Relaxed structures: Zr4N3

One point defect at a time was put into Zr4N3: N vacancy (site 2 of 2); H interstitial. The perfect cell has 42 atoms. Its lattice was held, and the atoms relaxed.

A neutral N vacancy (site 2 of 2) in Zr4N3 (C2/m), 42-atom cell, relaxed in r2SCAN:
41
Lattice="-4.348 4.8893 -5.5143 4.348 4.8893 5.5143 6.4407 4.8893 -5.5194" pbc="T T T"
N 2.094 9.779 -11.02
Zr 3.112 9.779 -9.03
N 3.983 6.492 -6.882
Zr 2.5 8.133 -6.164
N 1.048 6.511 -5.524
Zr -0.457 4.889 -4.86
Zr 4.942 6.548 -4.879
Zr -0.429 8.162 -4.874
Zr 4.942 13.009 -4.879
Zr 4.985 9.779 -4.787
N 3.493 4.889 -4.158
N -1.885 6.519 -4.161
N 3.496 8.136 -4.148
N 3.496 11.421 -4.148
Zr 2.078 3.257 -3.483
Zr 2.078 6.521 -3.483
Zr 7.501 8.122 -3.474
Zr 2.105 9.779 -3.516
Zr 7.501 11.435 -3.474
Zr -1.012 3.235 -2.041
Zr 4.387 4.889 -2.039
Zr -1.012 6.543 -2.041
Zr 4.341 8.152 -2.035
Zr 4.341 11.405 -2.035
N 2.935 3.27 -1.367
N 2.935 6.509 -1.367
N 8.331 8.176 -1.367
N 2.929 9.779 -1.36
Zr 1.485 1.628 -0.655
Zr 1.485 8.151 -0.655
Zr 6.875 9.779 -0.66
Zr 1.473 4.889 -0.635
Zr 6.848 6.535 -0.649
N 0.014 3.259 0.004
N 5.382 4.889 -0.007
N 0.014 6.519 0.004
N 5.396 8.157 -0.009
Zr 3.919 6.505 0.64
N 2.439 4.889 1.363
N 2.463 8.149 1.353
Zr 3.317 4.889 3.484

A neutral N vacancy (site 2 of 2) in Zr4N3 (C2/m), 42-atom cell, relaxed in PBEsol:
41
Lattice="-4.3124 4.851 -5.4876 4.3124 4.851 5.4876 6.3723 4.851 -5.4804" pbc="T T T"
N 2.063 9.702 -10.953
Zr 3.071 9.702 -8.979
N 3.941 6.451 -6.846
Zr 2.466 8.061 -6.115
N 1.032 6.462 -5.489
Zr 4.887 6.496 -4.853
Zr -0.435 8.098 -4.855
Zr 4.887 12.908 -4.853
Zr -0.456 4.851 -4.843
Zr 4.93 9.702 -4.768
N 3.455 4.851 -4.123
N -1.875 6.464 -4.123
N 3.454 8.078 -4.118
N 3.454 11.326 -4.118
Zr 2.057 3.232 -3.46
Zr 2.057 6.47 -3.46
Zr 2.078 9.702 -3.49
Zr 7.424 8.062 -3.447
Zr 7.424 11.342 -3.447
Zr -1 3.208 -2.032
Zr 4.334 4.851 -2.024
Zr -1 6.495 -2.032
Zr 4.296 8.088 -2.019
Zr 4.296 11.316 -2.019
N 2.91 3.243 -1.363
N 2.91 6.459 -1.363
N 8.253 8.102 -1.359
N 2.902 9.702 -1.36
Zr 1.474 1.616 -0.638
Zr 1.461 4.851 -0.624
Zr 6.779 6.492 -0.628
Zr 1.474 8.086 -0.638
Zr 6.812 9.702 -0.64
N 0.009 3.234 0.002
N 5.335 4.851 -0.005
N 0.009 6.468 0.002
N 5.345 8.091 -0.001
Zr 3.877 6.456 0.632
N 2.414 4.851 1.369
N 2.437 8.089 1.365
Zr 3.286 4.851 3.469

A neutral H interstitial in Zr4N3 (C2/m), 42-atom cell, relaxed in r2SCAN:
{"group": "C2/m", "cell": {"a": 14.045, "b": 9.779, "c": 10.789, "beta": 128.23}, "sites": [["H", "2a", 0, 0, 0], ["N", "4i", 0.1266, 0, 0.3779], ["N", "4i", 0.127, 0.5, 0.8779], ["N", "4i", 0.2498, 0, 0.7498], ["N", "8j", 0.1264, 0.3332, 0.3781], ["N", "8j", 0.1272, 0.1667, 0.8772], ["N", "8j", 0.2488, 0.3331, 0.7488], ["Zr", "4i", 0.066, 0, 0.6976], ["Zr", "4i", 0.0663, 0.5, 0.198], ["Zr", "4i", 0.1893, 0, 0.0633], ["Zr", "4i", 0.1905, 0.5, 0.5639], ["Zr", "8j", 0.0658, 0.1664, 0.1966], ["Zr", "8j", 0.0663, 0.3332, 0.6988], ["Zr", "8j", 0.1897, 0.3334, 0.0636], ["Zr", "8j", 0.191, 0.1668, 0.5642]]}

A neutral H interstitial in Zr4N3 (C2/m), 42-atom cell, relaxed in PBEsol:
{"group": "C2/m", "cell": {"a": 13.959, "b": 9.702, "c": 10.685, "beta": 128.2}, "sites": [["H", "2a", 0, 0, 0], ["N", "4i", 0.1257, 0, 0.3768], ["N", "4i", 0.126, 0.5, 0.8769], ["N", "4i", 0.2499, 0, 0.7498], ["N", "8j", 0.1256, 0.3333, 0.3769], ["N", "8j", 0.1261, 0.1667, 0.8763], ["N", "8j", 0.2491, 0.3331, 0.7491], ["Zr", "4i", 0.0659, 0, 0.6977], ["Zr", "4i", 0.0661, 0.5, 0.198], ["Zr", "4i", 0.1906, 0, 0.0643], ["Zr", "4i", 0.1914, 0.5, 0.5645], ["Zr", "8j", 0.0658, 0.1666, 0.197], ["Zr", "8j", 0.0662, 0.3333, 0.6987], ["Zr", "8j", 0.1912, 0.3334, 0.0645], ["Zr", "8j", 0.1918, 0.1667, 0.5647]]}
